Computed properties of Pt3Hg3Mg2 (Pm)

This crystal was modelled from Pt3Hg3In2 (Pm; itself made from Au3In by substitution) by replacing In by Mg.

Method
The geometry is from PBE (VASP, 450 eV cutoff) under symmetry constraints. Values from the machine-learned potential PET-OMat-S follow a separate relaxation.

Computing times, on virtual CPUs of a shared server
Method | k-points | One run
PBE (VASP) | 7×9×5 | 4.1 min on 1 CPU
PET-OMat-S | n/a | under 1 s on 1 CPU
One run is the wall time to compute the 8-atom cell from scratch, at fixed geometry with those k-points, plus any analysis of its bands, orbitals and charges, which differs between methods.

The cell's proportions changed by 24% as it relaxed. The density of states is a broadened average over interpolated bands, and can be 20% or more from the value at the Fermi level itself.

Structure
{"space_group": "Pm (No. 6)", "abc_angstrom": [4.985, 4.546, 6.848], "angles": [90, 93.15, 90], "sites": [["Mg", "1b", 0.699, 0.5, 0.4208], ["Mg", "1a", 0.3521, 0, 0.0607], ["Pt", "1b", 0.6662, 0.5, 0.0176], ["Pt", "1a", 0.866, 0, 0.2019], ["Pt", "1b", 0.1784, 0.5, 0.2523], ["Hg", "1a", 0.2926, 0, 0.4975], ["Hg", "1a", 0.7709, 0, 0.7616], ["Hg", "1b", 0.1748, 0.5, 0.7876]]}

Properties
Formation energy (eV/atom): PBE gives −0.287, PET-OMat-S gives −0.295
Volume per atom (Å³): PBE gives 19.37, PET-OMat-S gives 19.41
Bulk modulus (GPa): PET-OMat-S gives 45
Density of states at E_F (states/eV per atom): PBE gives 0.43

It has no band gap in PBE. Local-orbital PBE in the program SIESTA has no result, as it relaxes the crystal to another structure.

Stability
At 0 K, PET-OMat-S finds no imaginary vibration in a supercell of 64 atoms.